Relaxed structures: InCuHfSe3

In InCuHfSe3, one In atom in 6 was replaced by Zn, Cd or Pb. All runs used one cell of 36 atoms, in which the atoms and the lattice relaxed.

InCuHfSe3 (Cmcm), relaxed in HSE06:
{"group": "Cmcm", "cell": {"a": 3.836, "b": 14.56, "c": 10.127}, "sites": [["Cu", "4c", 0, 0.4616, 0.75], ["Hf", "4a", 0, 0, 0], ["In", "4c", 0, 0.254, 0.25], ["Se", "4c", 0, 0.0666, 0.75], ["Se", "8f", 0, 0.3739, 0.5475]]}

Zn substituting for In in InCuHfSe3 (Cmcm), 1 in 6, relaxed in r2SCAN:
{"group": "Amm2", "cell": {"a": 10.113, "b": 11.454, "c": 14.374}, "sites": [["Cu", "2a", 0, 0, 0.1296], ["Cu", "2b", 0.5, 0, 0.2098], ["Cu", "4d", 0, 0.1597, 0.628], ["Cu", "4e", 0.5, 0.168, 0.7055], ["Hf", "4c", 0.2476, 0, 0.6667], ["Hf", "8f", 0.2524, 0.167, 0.1674], ["In", "2b", 0.5, 0, 0.9141], ["In", "4d", 0, 0.1747, 0.9194], ["In", "4e", 0.5, 0.1666, 0.4237], ["Se", "2a", 0, 0, 0.7369], ["Se", "2b", 0.5, 0, 0.6003], ["Se", "4c", 0.2004, 0, 0.041], ["Se", "4c", 0.2956, 0, 0.2974], ["Se", "4d", 0, 0.1672, 0.236], ["Se", "4e", 0.5, 0.1644, 0.1016], ["Se", "8f", 0.1995, 0.1676, 0.5399], ["Se", "8f", 0.2998, 0.166, 0.7951], ["Zn", "2a", 0, 0, 0.361]]}

Zn substituting for In in InCuHfSe3 (Cmcm), 1 in 6, relaxed in PBEsol:
{"group": "Amm2", "cell": {"a": 9.913, "b": 11.241, "c": 13.923}, "sites": [["Cu", "2a", 0, 0, 0.1299], ["Cu", "2b", 0.5, 0, 0.2064], ["Cu", "4d", 0, 0.1665, 0.6322], ["Cu", "4e", 0.5, 0.1667, 0.7044], ["Hf", "4c", 0.2485, 0, 0.6666], ["Hf", "8f", 0.2498, 0.1674, 0.1662], ["In", "2b", 0.5, 0, 0.914], ["In", "4d", 0, 0.1718, 0.9194], ["In", "4e", 0.5, 0.1657, 0.4155], ["Se", "2a", 0, 0, 0.7414], ["Se", "2b", 0.5, 0, 0.5948], ["Se", "4c", 0.1998, 0, 0.0339], ["Se", "4c", 0.2966, 0, 0.3004], ["Se", "4d", 0, 0.1635, 0.2425], ["Se", "4e", 0.5, 0.1661, 0.0953], ["Se", "8f", 0.1968, 0.1654, 0.5335], ["Se", "8f", 0.2992, 0.1666, 0.8], ["Zn", "2a", 0, 0, 0.3946]]}

Zn substituting for In in InCuHfSe3 (Cmcm), 1 in 6, relaxed in HSE06:
{"group": "Amm2", "cell": {"a": 10.143, "b": 11.471, "c": 14.547}, "sites": [["Cu", "2a", 0, 0, 0.129], ["Cu", "2b", 0.5, 0, 0.2121], ["Cu", "4d", 0, 0.1549, 0.6243], ["Cu", "4e", 0.5, 0.1685, 0.7068], ["Hf", "4c", 0.2479, 0, 0.6672], ["Hf", "8f", 0.2533, 0.167, 0.1677], ["In", "2b", 0.5, 0, 0.9142], ["In", "4d", 0, 0.1745, 0.92], ["In", "4e", 0.5, 0.1665, 0.4263], ["Se", "2a", 0, 0, 0.7364], ["Se", "2b", 0.5, 0, 0.6018], ["Se", "4c", 0.2028, 0, 0.0428], ["Se", "4c", 0.2921, 0, 0.2968], ["Se", "4d", 0, 0.1697, 0.2344], ["Se", "4e", 0.5, 0.1636, 0.1029], ["Se", "8f", 0.2034, 0.168, 0.5416], ["Se", "8f", 0.2977, 0.1661, 0.7942], ["Zn", "2a", 0, 0, 0.3494]]}

Cd substituting for In in InCuHfSe3 (Cmcm), 1 in 6, relaxed in r2SCAN:
{"group": "Amm2", "cell": {"a": 10.099, "b": 11.459, "c": 14.33}, "sites": [["Cd", "2a", 0, 0, 0.4033], ["Cu", "2a", 0, 0, 0.1286], ["Cu", "2b", 0.5, 0, 0.2063], ["Cu", "4d", 0, 0.1671, 0.6309], ["Cu", "4e", 0.5, 0.1667, 0.7046], ["Hf", "4c", 0.2493, 0, 0.667], ["Hf", "8f", 0.2501, 0.167, 0.1659], ["In", "2b", 0.5, 0, 0.9178], ["In", "4d", 0, 0.17, 0.9142], ["In", "4e", 0.5, 0.166, 0.4203], ["Se", "2a", 0, 0, 0.7357], ["Se", "2b", 0.5, 0, 0.599], ["Se", "4c", 0.2001, 0, 0.0386], ["Se", "4c", 0.2976, 0, 0.2947], ["Se", "4d", 0, 0.1639, 0.2366], ["Se", "4e", 0.5, 0.1661, 0.0996], ["Se", "8f", 0.1977, 0.1655, 0.5384], ["Se", "8f", 0.2997, 0.1668, 0.7947]]}

Cd substituting for In in InCuHfSe3 (Cmcm), 1 in 6, relaxed in PBEsol:
{"group": "Amm2", "cell": {"a": 9.914, "b": 11.243, "c": 13.994}, "sites": [["Cd", "2a", 0, 0, 0.4133], ["Cu", "2a", 0, 0, 0.129], ["Cu", "2b", 0.5, 0, 0.2048], ["Cu", "4d", 0, 0.1681, 0.6323], ["Cu", "4e", 0.5, 0.1663, 0.704], ["Hf", "4c", 0.2497, 0, 0.6675], ["Hf", "8f", 0.2495, 0.1672, 0.1655], ["In", "2b", 0.5, 0, 0.9141], ["In", "4d", 0, 0.1694, 0.9179], ["In", "4e", 0.5, 0.1654, 0.4146], ["Se", "2a", 0, 0, 0.7401], ["Se", "2b", 0.5, 0, 0.5949], ["Se", "4c", 0.2001, 0, 0.0337], ["Se", "4c", 0.2973, 0, 0.2985], ["Se", "4d", 0, 0.1629, 0.2414], ["Se", "4e", 0.5, "1/6", 0.0949], ["Se", "8f", 0.1973, 0.1646, 0.5337], ["Se", "8f", 0.2993, 0.1671, 0.7994]]}

Cd substituting for In in InCuHfSe3 (Cmcm), 1 in 6, relaxed in HSE06:
{"group": "Amm2", "cell": {"a": 10.125, "b": 11.487, "c": 14.414}, "sites": [["Cd", "2a", 0, 0, 0.3986], ["Cu", "2a", 0, 0, 0.1275], ["Cu", "2b", 0.5, 0, 0.2083], ["Cu", "4d", 0, 0.1661, 0.6291], ["Cu", "4e", 0.5, 0.1668, 0.7056], ["Hf", "4c", 0.2493, 0, 0.6667], ["Hf", "8f", 0.2504, 0.167, 0.1663], ["In", "2b", 0.5, 0, 0.9193], ["In", "4d", 0, 0.1696, 0.9136], ["In", "4e", 0.5, 0.1664, 0.4218], ["Se", "2a", 0, 0, 0.7347], ["Se", "2b", 0.5, 0, 0.5996], ["Se", "4c", 0.2027, 0, 0.0396], ["Se", "4c", 0.2949, 0, 0.2946], ["Se", "4d", 0, 0.1642, 0.2358], ["Se", "4e", 0.5, 0.1656, 0.1005], ["Se", "8f", 0.201, 0.1661, 0.5391], ["Se", "8f", 0.2973, 0.1666, 0.7939]]}

Pb substituting for In in InCuHfSe3 (Cmcm), 1 in 6, spin-polarized, relaxed in r2SCAN:
{"group": "Amm2", "cell": {"a": 10.105, "b": 11.479, "c": 14.331}, "sites": [["Cu", "2a", 0, 0, 0.129], ["Cu", "2b", 0.5, 0, 0.2061], ["Cu", "4d", 0, 0.1716, 0.6291], ["Cu", "4e", 0.5, 0.164, 0.7028], ["Hf", "4c", 0.2523, 0, 0.6666], ["Hf", "8f", 0.2494, 0.1654, 0.1667], ["In", "2b", 0.5, 0, 0.9205], ["In", "4d", 0, 0.1595, 0.909], ["In", "4e", 0.5, 0.169, 0.4168], ["Pb", "2a", 0, 0, 0.4401], ["Se", "2a", 0, 0, 0.7312], ["Se", "2b", 0.5, 0, 0.5956], ["Se", "4c", 0.2, 0, 0.0387], ["Se", "4c", 0.2986, 0, 0.2952], ["Se", "4d", 0, 0.1638, 0.2379], ["Se", "4e", 0.5, 0.1662, 0.0995], ["Se", "8f", 0.1996, 0.1677, 0.5364], ["Se", "8f", 0.2998, 0.166, 0.7936]]}

Pb substituting for In in InCuHfSe3 (Cmcm), 1 in 6, spin-polarized, relaxed in PBEsol:
{"group": "Amm2", "cell": {"a": 9.924, "b": 11.272, "c": 14.02}, "sites": [["Cu", "2a", 0, 0, 0.1296], ["Cu", "2b", 0.5, 0, 0.2054], ["Cu", "4d", 0, 0.1704, 0.6303], ["Cu", "4e", 0.5, 0.1648, 0.702], ["Hf", "4c", 0.2515, 0, 0.6659], ["Hf", "8f", 0.2501, 0.1657, 0.1671], ["In", "2b", 0.5, 0, 0.914], ["In", "4d", 0, 0.1596, 0.9157], ["In", "4e", 0.5, 0.1691, 0.4137], ["Pb", "2a", 0, 0, 0.4349], ["Se", "2a", 0, 0, 0.7356], ["Se", "2b", 0.5, 0, 0.5912], ["Se", "4c", 0.2009, 0, 0.0348], ["Se", "4c", 0.2988, 0, 0.3], ["Se", "4d", 0, 0.1636, 0.2422], ["Se", "4e", 0.5, 0.1658, 0.0951], ["Se", "8f", 0.1999, 0.1689, 0.5324], ["Se", "8f", 0.2994, 0.1656, 0.7979]]}
